CoP6Te2 (P-62m)

CoP6Te2 was built from CoAs6Te2 (P-62m; itself made from Sc6FeTe2 by substitution) by replacing As by P.

How was it computed?
VASP relaxed the cell in LDA, with PBE PAW potentials (P, Co, Te), a 450 eV cutoff, Gaussian smearing of 0.1 eV. A copy was also relaxed with the machine-learned potential PET-OMat-S and PBE (our DFT code).

Computing times, on virtual CPUs of a shared Intel Xeon (Granite Rapids) server
Method | k-points | One run
LDA (VASP) | 5×5×8 | not given
PBE (our DFT code) | 5×5×8 | 1.7 min on 1 CPU
PET-OMat-S | n/a | under 1 s on 1 CPU
One run is the wall time to compute the 9-atom cell from scratch, at fixed geometry with those k-points, plus any analysis of its bands, orbitals and charges, which differs between methods.

The cell's proportions changed by 27% as it relaxed. A machine-learned potential finds that this structure, once disturbed, distorts and gains at least 286 meV per atom. The density of states is a broadened average over interpolated bands, and can be 20% or more from the value at the Fermi level itself. The properties listed below are for a state with no moment on Co. The formation energy's elemental references include orthorhombic P.

Where are the atoms?
The crystal is hexagonal, P-62m (No. 189), with a = 8.007 Å, c = 3.059 Å. Its sites are Co 1a (0, 0, 0); P 3g (0, 0.2191, 1/2), 3f (0, 0.7181, 0); Te 2d (1/3, 2/3, 1/2).

What is known of its stability?
At 0 K, LDA in our DFT code finds it unstable, with imaginary vibration at the zone centre (down to 225i cm⁻¹). In LDA it is unstable against its elements.

What does the calculation predict?
Property | LDA | PET-OMat-S | PBE
Formation energy (eV/atom) | 0.325 | 0.366 | 0.394
Volume per atom (Å³) | 18.87 | 21.79 | 21.55
Density of states at E_F (states/eV per atom) | 0.59 | n/a | 0.77
Highest phonon at Γ (cm⁻¹) | n/a | 376 | n/a

It has no band gap in LDA, and the states at the Fermi level are mainly P p and Te p. With 6×6×11 k-points in place of 5×5×8, LDA gives a density of states at E_F of 0.74 states/eV per atom. r2SCAN in our DFT code has no result, as it relaxes the crystal to another structure.